Relaxed structures: RbMnP

Films of RbMnP were cut with (100) or (101) faces. Each has the bulk's composition, and bare surfaces. The in-plane lattice was held at the bulk's, and all atoms relaxed.

RbMnP (P4/nmm), spin-polarized, relaxed in r2SCAN:
{"group": "P4/nmm", "origin": 2, "cell": {"a": 3.821, "c": 11.484}, "sites": [["Mn", "2a", 0.25, 0.75, 0], ["P", "2c", 0.25, 0.25, 0.1127], ["Rb", "2c", 0.25, 0.25, 0.7102]]}

The (100) surface of RbMnP (P4/nmm), 13.4 Å film, spin-polarized, relaxed in r2SCAN:
21
Lattice="3.8214 0 0 0 11.4864 0 0 0 24.4635" pbc="T T F"
Rb 0 8.623 5.956
P 0 1.069 6.36
Mn 1.911 0.038 6.688
Rb 1.911 3.264 8.07
P 1.911 10.081 8.438
Mn 0 11.422 8.458
P 0 1.302 10.321
Rb 0 8.072 10.274
Mn 1.911 11.48 10.327
Rb 1.911 3.346 12.232
P 1.911 10.177 12.232
Mn 0 11.472 12.232
P 0 1.302 14.142
Mn 1.911 11.48 14.136
Rb 0 8.072 14.19
P 1.911 10.081 16.025
Mn 0 11.422 16.005
Rb 1.911 3.264 16.394
Mn 1.911 0.038 17.775
P 0 1.069 18.103
Rb 0 8.623 18.507

The (100) surface of RbMnP (P4/nmm), 13.4 Å film, spin-polarized, relaxed in PBEsol:
21
Lattice="3.7706 0 0 0 11.2134 0 0 0 24.4635" pbc="T T F"
Rb 0 8.53 6.068
P 0 1.073 6.569
Mn 1.885 0.035 6.868
Rb 1.885 3.192 8.228
P 1.885 9.854 8.595
Mn 0 11.122 8.567
Rb 0 7.851 10.323
P 0 1.24 10.371
Mn 1.885 11.205 10.398
Rb 1.885 3.233 12.232
P 1.885 9.892 12.232
Mn 0 11.141 12.232
P 0 1.24 14.092
Rb 0 7.851 14.14
Mn 1.885 11.205 14.065
P 1.885 9.854 15.869
Mn 0 11.122 15.896
Rb 1.885 3.192 16.236
Mn 1.885 0.035 17.596
P 0 1.073 17.894
Rb 0 8.53 18.395

The (101) surface of RbMnP (P4/nmm), 14.5 Å film, spin-polarized, relaxed in r2SCAN:
24
Lattice="12.1045 0 0 0 3.8214 0 0 0 26.4761" pbc="T T F"
P 10.54 0 6.501
Mn 11.405 1.911 7.154
Rb 7.92 1.911 7.346
Rb 2.363 0 7.476
Mn 10.935 0 8.85
P 0.056 1.911 9.296
P 8.999 0 10.093
Mn 10.198 1.911 10.563
Rb 6.428 1.911 11.125
Rb 1.299 0 11.695
Mn 9.555 0 12.346
P 10.761 1.911 12.802
P 7.676 0 13.675
Mn 8.881 1.911 14.13
Rb 5.034 1.911 14.781
Rb 12.009 0 15.351
Mn 8.239 0 15.913
P 9.438 1.911 16.383
P 6.276 0 17.18
Mn 7.501 1.911 17.626
Rb 3.969 1.911 19
Rb 10.517 0 19.13
Mn 7.031 0 19.322
P 7.897 1.911 19.975

The (101) surface of RbMnP (P4/nmm), 14.5 Å film, spin-polarized, relaxed in PBEsol:
24
Lattice="11.8301 0 0 0 3.7706 0 0 0 26.4761" pbc="T T F"
P 10.244 0 6.695
Mn 11.129 1.885 7.328
Rb 2.204 0 7.534
Rb 7.703 1.885 7.51
Mn 10.67 0 8.964
P 0.014 1.885 9.433
P 8.785 0 10.178
Mn 9.948 1.885 10.647
Rb 6.271 1.885 11.168
Rb 1.284 0 11.735
Mn 9.372 0 12.38
P 10.524 1.885 12.834
P 7.495 0 13.642
Mn 8.647 1.885 14.097
Rb 4.905 1.885 14.741
Rb 11.748 0 15.308
Mn 8.07 0 15.829
P 9.234 1.885 16.298
P 6.175 0 17.043
Mn 7.349 1.885 17.512
Rb 3.984 1.885 18.942
Rb 10.316 0 18.966
Mn 6.89 0 19.148
P 7.774 1.885 19.781
